Monoclinic BaPdIn from first principles

The starting structure is a calculated one from the Alexandria database (agm002350955).

The geometry is from r2SCAN (our DFT code, 500 eV cutoff) under symmetry constraints. Values from PBEsol (our DFT code) and the machine-learned potential PET-OMat-S follow a separate relaxation.

Computing times, on virtual CPUs of a shared AMD EPYC server
Method | k-points | One run
r2SCAN (our DFT code) | 8×8×7 | 2.1 min on 1 CPU
r2SCAN (VASP) | 8×8×7 | not given
PBEsol (our DFT code) | 8×8×7 | 67 s on 1 CPU
r2SCAN+SOC (our DFT code) | 8×8×7 | 2.6 min on 4 CPUs
MS1 (VASP) | 8×8×7 | not given
HSE06 (our DFT code) | 8×8×7 | 2.5 min on 8 CPUs
PET-OMat-S | n/a | 3.2 s on 1 CPU
One run is the wall time to compute the 6-atom cell from scratch, at fixed geometry with those k-points, plus any analysis of its bands, orbitals and charges, which differs between methods.

The density of states is a broadened average over interpolated bands, and can be 20% or more from the value at the Fermi level itself.

The crystal is monoclinic (C2/m). Its primitive cell in extended XYZ format, in Å:
6
Lattice="6.3169 -2.3686 0.0309 6.3169 2.3686 0.0309 -1.0693 0 5.8807" pbc="T T T"
Pd 1.659 0 5.153
Pd 9.905 0 0.79
In 4.882 0 1.046
In 6.682 0 4.896
Ba 1.171 0 1.891
Ba 10.394 0 4.052

Formation energy (eV/atom): r2SCAN gives −0.689, PBEsol gives −0.600, PET-OMat-S gives −0.607
Volume per atom (Å³): r2SCAN gives 29.35, PBEsol gives 27.83, PET-OMat-S gives 30.52
Bulk modulus (GPa): PBEsol gives 35, PET-OMat-S gives 28
Density of states at E_F (states/eV per atom): r2SCAN gives 0.62, PBEsol gives 0.65
Shear modulus (GPa): PBEsol gives 15, PET-OMat-S gives 13
Debye temperature from elasticity (K): PBEsol gives 161, PET-OMat-S gives 150
Highest phonon at Γ (cm⁻¹): PBEsol gives 180, PET-OMat-S gives 170

It has no band gap in r2SCAN. It has none in HSE06 either.

At 0 K, PBEsol finds no imaginary vibration at the zone centre.